Computed properties of Ga5NP2As2 (R3m)

The starting structure is that of GaAs (F-43m), with 2/5 of the As replaced by P and 1/5 of the As replaced by N in one ordered arrangement.

Method
Structure relaxed by PBE in the program VASP. Relaxed separately: the machine-learned potential PET-OMAD-S.

Computing times, on virtual CPUs of a shared server
Method | k-points | One run
PBE (VASP) | 7×7×7 | 3.5 min on 2 CPUs
PET-OMAD-S | n/a | under 1 s on 1 CPU
One run is the wall time to compute the 10-atom cell from scratch, at fixed geometry with those k-points, plus any analysis of its bands, orbitals and charges, which differs between methods.

A machine-learned potential finds that this structure, once disturbed, distorts and gains at least 34 meV per atom. The formation energy's elemental references include orthorhombic P.

Structure
The crystal is trigonal (R3m). Its primitive cell in fractional coordinates:
a, b, c = 3.849, 3.849, 15.854 Å; α, β, γ = 96.97°, 96.97°, 60°
N 0.9499 0.9499 0.8497
P 0.5549 0.5549 0.6648
P 0.7486 0.7486 0.2458
Ga 0.9916 0.9916 0.9748
Ga 0.6057 0.6057 0.8171
Ga 0.2047 0.2047 0.614
Ga 0.799 0.799 0.3969
Ga 0.398 0.398 0.1939
As 0.1521 0.1521 0.4563
As 0.3456 0.3456 0.0367

Properties
Property | PBE | PET-OMAD-S
Formation energy (eV/atom) | −0.223 | −0.231
Volume per atom (Å³) | 20.14 | 19.26
Bulk modulus (GPa) | n/a | 80

It has no band gap in PBE. mBJ in the program VASP has no result, as it failed a test of convergence.

Stability
At 0 K, PET-OMAD-S finds no imaginary vibration in a supercell of 40 atoms.